Relaxed structures: Mg2CdSn5O8

Hydrostatic pressure was applied to Mg2CdSn5O8. The atoms and the lattice relaxed at each pressure.

Mg2CdSn5O8 (Pm), unstable to distortion according to a learned potential, relaxed in PBE+D3(BJ) (VASP):
{"group": "Pm", "cell": {"a": 8.104, "b": 3.623, "c": 9.607, "beta": 104.11}, "sites": [["Cd", "1b", 0.9675, 0.5, 0.114], ["Mg", "1a", 0.5487, 0, 0.4463], ["Mg", "1b", 0.8262, 0.5, 0.5322], ["O", "1a", 0.3135, 0, 0.4853], ["O", "1a", 0.4304, 0, 0.0066], ["O", "1a", 0.8017, 0, 0.445], ["O", "1a", 0.9218, 0, 0.9641], ["O", "1b", 0.0645, 0.5, 0.5052], ["O", "1b", 0.1963, 0.5, 0.0152], ["O", "1b", 0.5857, 0.5, 0.5414], ["O", "1b", 0.6782, 0.5, 0.0287], ["Sn", "1a", 0.0435, 0, 0.3823], ["Sn", "1a", 0.1472, 0, 0.8792], ["Sn", "1a", 0.6478, 0, 0.8893], ["Sn", "1b", 0.3621, 0.5, 0.6324], ["Sn", "1b", 0.465, 0.5, 0.1327]]}

Mg2CdSn5O8 (Pm), at 2 GPa, relaxed in r2SCAN+D3(BJ) (VASP):
{"group": "Pm", "cell": {"a": 7.967, "b": 3.551, "c": 9.423, "beta": 104.33}, "sites": [["Cd", "1b", 0.9689, 0.5, 0.1195], ["Mg", "1a", 0.5504, 0, 0.4425], ["Mg", "1b", 0.8317, 0.5, 0.5424], ["O", "1a", 0.3155, 0, 0.486], ["O", "1a", 0.4259, 0, 0.001], ["O", "1a", 0.8054, 0, 0.4474], ["O", "1a", 0.9206, 0, 0.9662], ["O", "1b", 0.0685, 0.5, 0.5069], ["O", "1b", 0.1919, 0.5, 0.0094], ["O", "1b", 0.5868, 0.5, 0.5423], ["O", "1b", 0.6763, 0.5, 0.0284], ["Sn", "1a", 0.0446, 0, 0.3843], ["Sn", "1a", 0.139, 0, 0.8734], ["Sn", "1a", 0.6476, 0, 0.8871], ["Sn", "1b", 0.3663, 0.5, 0.6346], ["Sn", "1b", 0.4605, 0.5, 0.1286]]}

Mg2CdSn5O8 (Pm), at 2 GPa, relaxed in PBE+D3(BJ) (VASP):
{"group": "Pm", "cell": {"a": 8.105, "b": 3.562, "c": 9.286, "beta": 104.48}, "sites": [["Cd", "1b", 0.9682, 0.5, 0.1126], ["Mg", "1a", 0.5487, 0, 0.4454], ["Mg", "1b", 0.8281, 0.5, 0.5421], ["O", "1a", 0.3127, 0, 0.4823], ["O", "1a", 0.4302, 0, 0.0051], ["O", "1a", 0.8009, 0, 0.4454], ["O", "1a", 0.9191, 0, 0.9508], ["O", "1b", 0.0645, 0.5, 0.5113], ["O", "1b", 0.1964, 0.5, 0.0146], ["O", "1b", 0.5877, 0.5, 0.5484], ["O", "1b", 0.6802, 0.5, 0.0313], ["Sn", "1a", 0.0409, 0, 0.3819], ["Sn", "1a", 0.148, 0, 0.8709], ["Sn", "1a", 0.6461, 0, 0.8836], ["Sn", "1b", 0.3622, 0.5, 0.6377], ["Sn", "1b", 0.466, 0.5, 0.1366]]}

Mg2CdSn5O8 (Pm), at 4 GPa, relaxed in r2SCAN+D3(BJ) (VASP):
{"group": "Pm", "cell": {"a": 7.959, "b": 3.508, "c": 9.216, "beta": 104.6}, "sites": [["Cd", "1b", 0.9698, 0.5, 0.1185], ["Mg", "1a", 0.5501, 0, 0.4417], ["Mg", "1b", 0.8327, 0.5, 0.5479], ["O", "1a", 0.315, 0, 0.4842], ["O", "1a", 0.4261, 0, 0.0009], ["O", "1a", 0.8041, 0, 0.4462], ["O", "1a", 0.9188, 0, 0.9576], ["O", "1b", 0.0684, 0.5, 0.5105], ["O", "1b", 0.1922, 0.5, 0.009], ["O", "1b", 0.5882, 0.5, 0.5469], ["O", "1b", 0.6779, 0.5, 0.0311], ["Sn", "1a", 0.0431, 0, 0.3835], ["Sn", "1a", 0.14, 0, 0.8678], ["Sn", "1a", 0.646, 0, 0.8841], ["Sn", "1b", 0.3662, 0.5, 0.6381], ["Sn", "1b", 0.4613, 0.5, 0.1321]]}

Mg2CdSn5O8 (Pm), at 4 GPa, relaxed in PBE+D3(BJ) (VASP):
{"group": "Pm", "cell": {"a": 8.105, "b": 3.515, "c": 9.056, "beta": 104.88}, "sites": [["Cd", "1b", 0.9684, 0.5, 0.1091], ["Mg", "1a", 0.5493, 0, 0.4462], ["Mg", "1b", 0.8302, 0.5, 0.5513], ["O", "1a", 0.3114, 0, 0.4785], ["O", "1a", 0.4308, 0, 0.0059], ["O", "1a", 0.8003, 0, 0.4468], ["O", "1a", 0.916, 0, 0.9367], ["O", "1b", 0.0642, 0.5, 0.5147], ["O", "1b", 0.1972, 0.5, 0.0154], ["O", "1b", 0.5897, 0.5, 0.5549], ["O", "1b", 0.6821, 0.5, 0.0339], ["Sn", "1a", 0.0374, 0, 0.3803], ["Sn", "1a", 0.1507, 0, 0.8653], ["Sn", "1a", 0.6435, 0, 0.8795], ["Sn", "1b", 0.3607, 0.5, 0.6403], ["Sn", "1b", 0.468, 0.5, 0.1414]]}

Mg2CdSn5O8 (Pm), at 6 GPa, relaxed in r2SCAN+D3(BJ) (VASP):
{"group": "Pm", "cell": {"a": 7.953, "b": 3.471, "c": 9.051, "beta": 104.93}, "sites": [["Cd", "1b", 0.9705, 0.5, 0.1164], ["Mg", "1a", 0.5503, 0, 0.4423], ["Mg", "1b", 0.834, 0.5, 0.5531], ["O", "1a", 0.3144, 0, 0.4821], ["O", "1a", 0.4265, 0, 0.0016], ["O", "1a", 0.803, 0, 0.4455], ["O", "1a", 0.9166, 0, 0.9482], ["O", "1b", 0.068, 0.5, 0.5126], ["O", "1b", 0.1928, 0.5, 0.0089], ["O", "1b", 0.59, 0.5, 0.552], ["O", "1b", 0.6793, 0.5, 0.0338], ["Sn", "1a", 0.041, 0, 0.3821], ["Sn", "1a", 0.1419, 0, 0.8632], ["Sn", "1a", 0.6438, 0, 0.8817], ["Sn", "1b", 0.3654, 0.5, 0.6406], ["Sn", "1b", 0.4625, 0.5, 0.1359]]}

Mg2CdSn5O8 (Pm), at 6 GPa, relaxed in PBE+D3(BJ) (VASP):
{"group": "Pm", "cell": {"a": 8.134, "b": 3.469, "c": 8.793, "beta": 105.17}, "sites": [["Cd", "1b", 0.9656, 0.5, 0.0993], ["Mg", "1a", 0.5522, 0, 0.4501], ["Mg", "1b", 0.8347, 0.5, 0.5682], ["O", "1a", 0.3091, 0, 0.4714], ["O", "1a", 0.4327, 0, 0.0099], ["O", "1a", 0.8016, 0, 0.4533], ["O", "1a", 0.9097, 0, 0.9092], ["O", "1b", 0.0632, 0.5, 0.5172], ["O", "1b", 0.1992, 0.5, 0.0194], ["O", "1b", 0.5922, 0.5, 0.564], ["O", "1b", 0.6843, 0.5, 0.0364], ["Sn", "1a", 0.0307, 0, 0.3771], ["Sn", "1a", 0.1584, 0, 0.8609], ["Sn", "1a", 0.6386, 0, 0.8739], ["Sn", "1b", 0.3563, 0.5, 0.64], ["Sn", "1b", 0.4716, 0.5, 0.1497]]}
